Trigonal SnSb4Se7 from first principles

The starting structure is a calculated one from the Alexandria database (agm002315723).

We optimised the atoms and lattice with plane-wave rev-vdW-DF2 in VASP, keeping the symmetry. For comparison we relaxed it with r2SCAN+rVV10 (VASP), LDA (GPAW) and BEEF-vdW (VASP).

Computing times, on virtual CPUs of a shared Intel Xeon server
Method | k-points | One run
rev-vdW-DF2 (VASP) | 8×8×1 | not given
LDA (GPAW) | 8×8×1 | 2.4 min on 2 CPUs
BEEF-vdW (VASP) | 8×8×1 | not given
r2SCAN+rVV10 (VASP) | 8×8×1 | not given
HSE06 (VASP) | 8×8×1 | not given
One run is the wall time to compute the 12-atom cell from scratch, at fixed geometry with those k-points, plus any analysis of its bands, orbitals and charges, which differs between methods. HSE06 (VASP) takes its exact exchange from every second k-point along each axis.

Spin-orbit coupling is left out of the properties listed below, though the crystal holds Sb. BEEF-vdW is a GGA with nonlocal correlation for dispersion forces, fitted with surface chemistry in mind. BEEF-vdW typically makes a semiconductor's gap 0.9 eV too narrow.

The crystal is trigonal (P-3m1). Its primitive cell in extended XYZ format, in Å:
12
Lattice="4.0901 0 0 -2.045 3.5421 0 0 0 22.4243" pbc="T T T"
Se 0 0 11.212
Se 0 0 5.24
Se 0 0 17.184
Se 0 2.361 14.634
Se 2.045 1.181 7.79
Se 0 2.361 20.612
Se 2.045 1.181 1.812
Sn 0 0 0
Sb 0 2.361 3.699
Sb 2.045 1.181 18.726
Sb 0 2.361 9.346
Sb 2.045 1.181 13.078

Sn has 6 Se at 2.98 Å; Sb has 6 Se at 2.82 to 3.02 Å.

Property | Method and value
Band gap (eV) | rev-vdW-DF2 gives 0.00, r2SCAN+rVV10 gives 0.16, LDA gives 0.00, BEEF-vdW gives 0.37
Formation energy (eV/atom) | rev-vdW-DF2 gives −0.307, r2SCAN+rVV10 gives −0.302, LDA gives −0.285, BEEF-vdW gives −0.292
Volume per atom (Å³) | rev-vdW-DF2 gives 27.07, r2SCAN+rVV10 gives 27.08, LDA gives 25.25, BEEF-vdW gives 29.67
Bulk modulus (GPa) | rev-vdW-DF2 gives 40, r2SCAN+rVV10 gives 38
Harmonic-mean electron mass (m_e) | BEEF-vdW gives 0.178
Shear modulus (GPa) | rev-vdW-DF2 gives 25, r2SCAN+rVV10 gives 23

It has no band gap in rev-vdW-DF2.

At 0 K, rev-vdW-DF2 in the program Quantum ESPRESSO finds no imaginary vibration at the zone centre.